SrPbH2O2ClBr (P3m1)

This crystal was built from Sr2H2O2ClBr (P3m1) by making a 1 + 1 superlattice of Sr and Pb (0001) planes.

The geometry is from r2SCAN (VASP, 520 eV cutoff) under symmetry constraints. Single-point runs followed with the hybrid HSE06 (VASP). Values from PBEsol (VASP) follow a separate relaxation.

Computing times, on virtual CPUs of a shared Intel Xeon server
Method | k-points | One run
r2SCAN (VASP) | 7×7×2 | 2 min on 1 CPU
PBEsol (VASP) | 7×7×2 | 66 s on 1 CPU
TASK (VASP) | 7×7×2 | 1.8 min on 1 CPU
SCAN (VASP) | 7×7×2 | 2.8 min on 1 CPU
HSE06 (VASP) | 4×4×1 | 2.3 min on 1 CPU
DD-RSH-CAM (VASP) | 4×4×1 | 3.1 min on 1 CPU
HSE06+BSE (VASP) | 7×7×3 | 9.5 min on 16 CPUs
One run is the wall time to compute the 8-atom cell from scratch, at fixed geometry with those k-points, plus any analysis of its bands, orbitals and charges, which differs between methods. One run of DD-RSH-CAM (VASP) leaves out the run for its permittivity. The time of a method with +BSE in its name includes its semilocal bands and screening, but not the run whose gap it borrows.

Spin-orbit coupling is left out of the properties listed below, though the crystal holds Pb. The formation energy's elemental references include the Br2 molecule. Optical values are for the mean permittivity over polarisations, from direct transitions, broadened by 0.1 eV or more, and lack excitons, local fields and phonons. They have a k-mesh of their own (10×10×4), which can leave them a few per cent off. For HSE06 they come from the transitions of r2SCAN, all moved by the difference between the direct gaps, which can jump by a few tenths of an eV where that gap changes its k-point or its bands. The onset of absorption is not the band gap. In tests on known crystals, it was typically 23% too low in PBEsol and 8% too low in r2SCAN, but 9% too high with the hybrid HSE06. In tests on transparent crystals, the index at 589 nm was typically 11% too high in PBEsol and 6% too high in r2SCAN, and 3 or 4% off with the hybrid HSE06.

The crystal is trigonal (P3m1). Its primitive cell in extended XYZ format, in Å:
8
Lattice="4.1869 0 0 -2.0935 3.626 0 0 0 10.2573" pbc="T T T"
H 2.093 1.209 3.369
H 2.093 1.209 8.589
O 2.093 1.209 4.339
O 2.093 1.209 9.562
Cl 0 2.417 1.913
Br 0 0 7.032
Pb 0 0 10.24
Sr 0 2.417 4.952

Band gap (eV): r2SCAN gives 3.44, HSE06 gives 4.10, PBEsol gives 2.87
Formation energy (eV/atom): r2SCAN gives −1.760, PBEsol gives −1.646
Volume per atom (Å³): r2SCAN gives 19.47, PBEsol gives 18.90
Onset of strong absorption (10 per μm), in eV: r2SCAN gives 4.50, HSE06 gives 5.19, PBEsol gives 4.01
Reflectance at 589 nm (%): r2SCAN gives 10.6, HSE06 gives 9.5, PBEsol gives 13.0
Refractive index at 589 nm: r2SCAN gives 1.97, HSE06 gives 1.89, PBEsol gives 2.13

In r2SCAN the gap is indirect; the valence edge is mainly O p and Pb s; the conduction edge is mainly Pb p. The hybrid DD-RSH-CAM in the program VASP disagrees on the band gap, giving 5.41 eV. Excitons were added by the Bethe-Salpeter equation (HSE06+BSE, in VASP), on PBEsol bands moved rigidly to the gap of HSE06. The equation's k-mesh and limited bands can put its refractive index 5% off, or 10% near the absorption edge. HSE06's gap is often 1 to 3 eV too narrow in a wide-gap crystal, and about 1 eV in a thin film, which puts the excitons too low by as much, and an index up to 15% too high. In HSE06+BSE, the mean refractive index at 589 nm is 2.12.

At 0 K, PBEsol finds no imaginary vibration at the zone centre.